Relaxed structures: C14H10N4

In C14H10N4, every N atom was replaced by P, As, Sb or Bi. Each began in the structure of C14H10N4, and the atoms and the lattice relaxed within its symmetry.

C14H10N4 (P-1), relaxed in r2SCAN+D3(BJ):
{"group": "P-1", "cell": {"a": 6.291, "b": 6.69, "c": 7.016, "alpha": 109.94, "beta": 90.33, "gamma": 107.6}, "sites": [["C", "2i", 0.0201, 0.8103, 0.3491], ["C", "2i", 0.1334, 0.0905, 0.6891], ["C", "2i", 0.1525, 0.8995, 0.5358], ["C", "2i", 0.191, 0.264, 0.0721], ["C", "2i", 0.2719, 0.1843, 0.8875], ["C", "2i", 0.3387, 0.3424, 0.2495], ["C", "2i", 0.4985, 0.1981, 0.9003], ["H", "2i", 0.0177, 0.2613, 0.0791], ["H", "2i", 0.0296, 0.6583, 0.233], ["H", "2i", 0.2647, 0.8159, 0.5669], ["H", "2i", 0.2869, 0.404, 0.3999], ["H", "2i", 0.4243, 0.8575, 0.2371], ["N", "2i", 0.3666, 0.7215, 0.9263], ["N", "2i", 0.4474, 0.651, 0.7491]]}

C14H10N4 (P-1), relaxed in rVV10:
{"group": "P-1", "cell": {"a": 6.269, "b": 6.715, "c": 7.057, "alpha": 110.21, "beta": 90.21, "gamma": 107.39}, "sites": [["C", "2i", 0.0184, 0.8074, 0.3498], ["C", "2i", 0.1343, 0.0911, 0.6896], ["C", "2i", 0.1518, 0.8973, 0.5367], ["C", "2i", 0.1909, 0.2656, 0.0732], ["C", "2i", 0.2733, 0.1853, 0.8882], ["C", "2i", 0.3386, 0.3435, 0.2513], ["C", "2i", 0.4981, 0.8014, 0.0991], ["H", "2i", 0.0159, 0.2637, 0.08], ["H", "2i", 0.0265, 0.6531, 0.2344], ["H", "2i", 0.2633, 0.8117, 0.5682], ["H", "2i", 0.2856, 0.4056, 0.4019], ["H", "2i", 0.4197, 0.8572, 0.2368], ["N", "2i", 0.3623, 0.7215, 0.9251], ["N", "2i", 0.4452, 0.6508, 0.7466]]}

C14H10P4 (P-1), relaxed in rVV10:
{"group": "P-1", "cell": {"a": 6.963, "b": 7.251, "c": 7.317, "alpha": 77.03, "beta": 67.96, "gamma": 88.32}, "sites": [["C", "2i", 0.075, 0.9429, 0.7691], ["C", "2i", 0.1095, 0.1664, 0.1852], ["C", "2i", 0.1099, 0.3499, 0.2165], ["C", "2i", 0.276, 0.8857, 0.6994], ["C", "2i", 0.31, 0.0817, 0.0938], ["C", "2i", 0.3328, 0.8862, 0.1514], ["C", "2i", 0.4814, 0.1938, 0.9405], ["H", "2i", 0.0568, 0.0855, 0.7969], ["H", "2i", 0.2048, 0.796, 0.2725], ["H", "2i", 0.2619, 0.4165, 0.1841], ["H", "2i", 0.3978, 0.9891, 0.6791], ["H", "2i", 0.4663, 0.3446, 0.8875], ["P", "2i", 0.0952, 0.5063, 0.6966], ["P", "2i", 0.3676, 0.6698, 0.6419]]}

C14H10As4 (P-1), relaxed in rVV10:
{"group": "P-1", "cell": {"a": 7.015, "b": 7.23, "c": 8.275, "alpha": 72.99, "beta": 70.08, "gamma": 62.42}, "sites": [["As", "2i", 0.0899, 0.6268, 0.4115], ["As", "2i", 0.1565, 0.0656, 0.4302], ["C", "2i", 0.0526, 0.2798, 0.7811], ["C", "2i", 0.1868, 0.0838, 0.8436], ["C", "2i", 0.2985, 0.887, 0.7704], ["C", "2i", 0.316, 0.8695, 0.6059], ["C", "2i", 0.3919, 0.5017, 0.8865], ["C", "2i", 0.4039, 0.6905, 0.8876], ["C", "2i", 0.4861, 0.3154, 0.9957], ["H", "2i", 0.0104, 0.5954, 0.1416], ["H", "2i", 0.2167, 0.0669, 0.9698], ["H", "2i", 0.3029, 0.5022, 0.8008], ["H", "2i", 0.4253, 0.7162, 0.5633], ["H", "2i", 0.4698, 0.1742, 0.9918]]}

C14H10Sb4 (P-1), relaxed in rVV10 (doubtful: the k-mesh, or the interpolation on it, may be too coarse):
{"group": "P-1", "cell": {"a": 6.271, "b": 7.781, "c": 7.963, "alpha": 90.44, "beta": 96.71, "gamma": 109.37}, "sites": [["C", "2i", 0.0831, 0.5706, 0.8518], ["C", "2i", 0.1127, 0.3987, 0.1033], ["C", "2i", 0.1929, 0.4711, 0.9523], ["C", "2i", 0.223, 0.2894, 0.2142], ["C", "2i", 0.2638, 0.3319, 0.3832], ["C", "2i", 0.2681, 0.9767, 0.1693], ["C", "2i", 0.2743, 0.1443, 0.1235], ["H", "2i", 0.1543, 0.6301, 0.7385], ["H", "2i", 0.2258, 0.4519, 0.4252], ["H", "2i", 0.3059, 0.8897, 0.0766], ["H", "2i", 0.312, 0.1777, 0.994], ["H", "2i", 0.3443, 0.4521, 0.9123], ["Sb", "2i", 0.1797, 0.8407, 0.4024], ["Sb", "2i", 0.3342, 0.1832, 0.602]]}

C14H10Bi4 (P-1), relaxed in rVV10 (doubtful: the k-mesh, or the interpolation on it, may be too coarse):
{"group": "P-1", "cell": {"a": 6.544, "b": 7.899, "c": 7.954, "alpha": 90.52, "beta": 97.9, "gamma": 110.6}, "sites": [["Bi", "2i", 0.1698, 0.8358, 0.3938], ["Bi", "2i", 0.3437, 0.1895, 0.6153], ["C", "2i", 0.0895, 0.5858, 0.8614], ["C", "2i", 0.1086, 0.3996, 0.1021], ["C", "2i", 0.195, 0.4869, 0.9604], ["C", "2i", 0.2185, 0.2948, 0.2134], ["C", "2i", 0.2553, 0.3348, 0.3837], ["C", "2i", 0.2752, 0.9942, 0.1608], ["C", "2i", 0.2794, 0.1604, 0.1215], ["H", "2i", 0.1651, 0.657, 0.7559], ["H", "2i", 0.2108, 0.4478, 0.4264], ["H", "2i", 0.3202, 0.9158, 0.0677], ["H", "2i", 0.3236, 0.2026, 0.996], ["H", "2i", 0.3485, 0.4807, 0.9272]]}
